Relaxed structures: AgBi2Se3Cl

In AgBi2Se3Cl, one Cl atom in 4 was replaced by S or I. All runs used one cell of 28 atoms, in which the atoms and the lattice relaxed.

AgBi2Se3Cl (P21/m), relaxed in r2SCAN:
{"group": "P2_1/m", "cell": {"a": 8.125, "b": 4.136, "c": 11.182, "beta": 103.93}, "sites": [["Ag", "2e", 0.0504, 0.25, 0.4132], ["Bi", "2e", 0.1908, 0.25, 0.9348], ["Bi", "2e", 0.4618, 0.75, 0.6552], ["Cl", "2e", 0.4028, 0.75, 0.0969], ["Se", "2e", 0.0418, 0.25, 0.1498], ["Se", "2e", 0.2017, 0.25, 0.6644], ["Se", "2e", 0.3131, 0.75, 0.4103]]}

S substituting for Cl in AgBi2Se3Cl (P21/m), 1 in 4, relaxed in r2SCAN:
28
Lattice="0 -8.3017 0 8.0748 -4.1508 -0.0028 -2.7636 4.1508 10.7842" pbc="T T T"
Bi 6.245 -11.295 0.515
Bi 6.245 -7.384 0.515
Cl 2.995 -7.183 1.103
Cl 2.995 -3.194 1.103
Se -0.105 -5.189 1.561
Se -0.107 -1.038 1.572
Se 5.576 -7.275 3.708
Se 5.576 -3.102 3.708
Bi 3.492 -5.189 3.754
Bi 3.466 -1.038 3.769
Ag -0.566 -5.189 4.334
Ag -0.519 -1.038 4.282
Se 1.439 -7.25 4.41
Se 1.439 -3.127 4.41
Ag 5.952 -7.278 6.406
Se 3.886 -5.189 6.444
Ag 5.952 -3.1 6.406
Se 3.874 -1.038 6.436
Bi 1.866 -7.219 7.117
Se -0.257 -5.189 7.077
Bi 1.866 -3.158 7.117
Se -0.273 -1.038 7.061
Se 5.415 -7.3 9.172
Se 5.415 -3.077 9.172
Cl 2.261 -1.038 9.671
S 2.261 -5.189 9.781
Bi -1.056 -1.038 10.06
Bi -0.975 -5.189 10.279

S substituting for Cl in AgBi2Se3Cl (P21/m), 1 in 4, relaxed in PBEsol:
28
Lattice="0 -8.1517 0 7.8645 -4.0759 -0.0558 -2.7623 4.0759 10.7146" pbc="T T T"
Bi 6.112 -11.13 0.539
Bi 6.112 -7.212 0.539
Cl 2.943 -7.077 1.1
Cl 2.943 -3.113 1.1
Se -0.032 -5.095 1.586
Se -0.066 -1.019 1.59
Se 5.406 -7.16 3.607
Se 5.406 -3.029 3.607
Bi 3.269 -5.095 3.652
Bi 3.248 -1.019 3.673
Ag -0.659 -5.095 4.332
Ag -0.615 -1.019 4.262
Se 1.279 -7.1 4.406
Se 1.279 -3.089 4.406
Ag 5.786 -7.142 6.287
Se 3.822 -5.095 6.329
Ag 5.786 -3.048 6.287
Se 3.79 -1.019 6.339
Se -0.31 -1.019 7.012
Bi 1.841 -7.073 7.147
Se -0.325 -5.095 7.07
Bi 1.841 -3.117 7.147
Se 5.169 -7.167 9.018
Se 5.169 -3.023 9.018
S 2.073 -5.095 9.579
Cl 2.126 -1.019 9.569
Bi -1.077 -1.019 9.951
Bi -0.889 -5.095 10.068

I substituting for Cl in AgBi2Se3Cl (P21/m), 1 in 4, relaxed in r2SCAN:
28
Lattice="0 -8.2969 0 8.2138 -4.1484 0.0751 -2.7067 4.1484 10.9755" pbc="T T T"
Bi 6.56 -7.205 0.864
Bi 6.56 -3.166 0.864
Cl 3.031 -7.218 1.131
Cl 3.031 -3.154 1.131
Se -0.012 -5.186 1.651
Se 0.071 -1.037 1.679
Se 5.711 -7.241 3.721
Se 5.711 -3.13 3.721
Bi 3.501 -5.186 3.798
Bi 3.495 -1.037 3.819
Se 1.514 -7.275 4.422
Se 1.514 -3.096 4.422
Ag -0.848 -5.186 4.58
Ag -0.895 -1.037 4.686
Se 4.041 -5.186 6.453
Se 4.041 -1.037 6.479
Ag 6.074 -7.266 6.599
Ag 6.074 -3.106 6.599
Bi 1.945 -7.269 7.097
Bi 1.945 -3.102 7.097
Se -0.154 -5.186 7.175
Se -0.118 -1.037 7.274
Se 5.633 -7.25 9.434
Se 5.633 -3.121 9.434
I 2.422 -5.186 9.87
Cl 2.547 -1.037 10.033
Bi -0.991 3.111 10.315
Bi -0.939 -1.037 10.362

I substituting for Cl in AgBi2Se3Cl (P21/m), 1 in 4, relaxed in PBEsol:
28
Lattice="0 -8.1907 0 7.9946 -4.0953 0.0371 -2.6841 4.0953 10.8339" pbc="T T T"
Bi 6.355 -7.11 0.844
Bi 6.355 -3.129 0.844
Cl 2.995 -7.137 1.121
Cl 2.995 -3.102 1.121
Se -0.007 -5.119 1.682
Se 0.089 -1.024 1.713
Se 5.523 -7.149 3.691
Bi 3.336 -5.119 3.692
Se 5.523 -3.089 3.691
Bi 3.342 -1.024 3.697
Se 1.352 -7.187 4.378
Se 1.352 -3.051 4.378
Ag -0.759 -5.119 4.484
Ag -0.793 -1.024 4.551
Ag 5.952 -7.165 6.45
Se 3.927 -5.119 6.352
Ag 5.952 -3.073 6.45
Se 3.947 -1.024 6.363
Bi 1.915 -7.189 7.042
Bi 1.915 -3.049 7.042
Se -0.229 -5.119 7.114
Se -0.215 -1.024 7.197
Se 5.381 -7.149 9.245
Se 5.381 -3.089 9.245
I 2.314 -5.119 9.695
Cl 2.377 -1.024 9.81
Bi -0.995 -5.119 10.131
Bi -0.93 -1.024 10.171
